Relaxed structures: In2Al3P2As3

Films of In2Al3P2As3 with (11-20) faces were cut to different thicknesses. Each has the bulk's composition, and bare surfaces. Indices refer to the conventional cell of the ordered crystal (R3m). The in-plane lattice was held at the bulk's, and all atoms relaxed.

In2Al3P2As3 (R3m), relaxed in PBE (VASP):
{"group": "R3m", "cell": {"a": 4.112, "c": 50.477}, "sites": [["Al", "3a", 0, 0, 0.0008], ["Al", "3a", 0, 0, 0.6024], ["Al", "3a", 0, 0, 0.7977], ["As", "3a", 0, 0, 0.1467], ["As", "3a", 0, 0, 0.5536], ["As", "3a", 0, 0, 0.9516], ["In", "3a", 0, 0, 0.1995], ["In", "3a", 0, 0, 0.3991], ["P", "3a", 0, 0, 0.3479], ["P", "3a", 0, 0, 0.7507]]}

The (11-20) surface of In2Al3P2As3 (R3m), 4.1 Å film, relaxed in PBE (VASP):
20
Lattice="16.9922 0 0 -0.9953 7.0532 0 0 0 15.0562" pbc="T T F"
As 4.709 6.787 6.056
P 11.737 5.478 6.243
As 8.947 2.747 6.271
As 1.869 3.951 6.311
P 15.946 1.25 6.491
In 6.601 1.936 7.224
Al 9.698 4.886 7.242
Al 2.629 6.123 7.19
In 13.636 0.551 7.281
Al -0.284 3.32 7.296
Al 10.196 1.36 7.814
In 13.138 4.077 7.775
In 6.104 5.462 7.832
Al -0.781 6.846 7.76
Al 3.127 2.597 7.866
P 15.448 4.777 8.566
As 2.367 0.424 8.745
P 12.235 1.952 8.813
As 8.449 6.274 8.785
As 5.206 3.261 9

The (11-20) surface of In2Al3P2As3 (R3m), 6.2 Å film, relaxed in PBE (VASP):
30
Lattice="16.9922 0 0 -0.9953 7.0532 0 0 0 17.1125" pbc="T T F"
As 4.865 6.568 6.086
P 11.938 5.265 6.238
As 9.182 2.517 6.293
As 1.928 3.851 6.313
P 16.116 1.128 6.458
In 6.626 1.954 6.731
In 13.662 0.565 6.82
Al 9.747 4.823 6.927
Al 2.59 6.145 6.903
Al -0.359 3.357 7.017
Al 16.851 0.17 8.556
As 2.357 0.483 8.556
Al 9.91 1.672 8.556
P 12.296 1.893 8.556
Al 2.708 2.994 8.556
As 5.193 3.252 8.556
In 12.849 4.402 8.556
P 15.445 4.771 8.556
In 5.773 5.834 8.556
As 8.479 6.217 8.556
Al -0.359 3.357 10.095
Al 9.747 4.823 10.185
Al 2.59 6.145 10.21
In 13.662 0.565 10.292
In 6.626 1.954 10.382
P 16.116 1.128 10.654
As 9.182 2.517 10.819
As 1.928 3.851 10.799
P 11.938 5.265 10.874
As 4.865 6.568 11.026

The (11-20) surface of In2Al3P2As3 (R3m), 8.2 Å film, relaxed in PBE (VASP):
40
Lattice="16.9922 0 0 -0.9953 7.0532 0 0 0 19.1687" pbc="T T F"
As 4.814 6.59 5.973
P 11.949 5.277 6.192
As 9.201 2.511 6.277
As 1.937 3.841 6.322
P 16.104 1.131 6.523
In 6.672 1.886 6.81
In 13.676 0.521 6.969
Al 9.807 4.781 7.007
Al 2.622 6.106 6.995
Al -0.293 3.317 7.178
In 5.875 5.74 8.292
Al 2.822 2.905 8.445
In 12.929 4.336 8.389
Al 16.89 0.104 8.514
Al 9.958 1.584 8.458
As 2.381 0.43 8.62
P 12.324 1.862 8.637
As 5.279 3.196 8.608
P 15.492 4.727 8.637
As 8.523 6.158 8.589
P 15.99 1.201 10.531
As 1.884 3.956 10.549
P 11.826 5.389 10.532
As 9.021 2.632 10.58
As 4.781 6.722 10.561
Al 16.392 3.631 10.654
Al 9.461 5.111 10.71
Al 2.324 6.432 10.723
In 13.427 0.809 10.78
In 6.372 2.214 10.877
Al -0.791 6.844 11.991
Al 10.305 1.254 12.161
Al 3.12 2.58 12.174
In 13.178 4.048 12.2
In 6.174 5.413 12.359
P 15.607 4.658 12.646
As 2.435 0.314 12.846
As 8.703 6.037 12.891
P 12.447 1.75 12.977
As 5.312 3.063 13.196
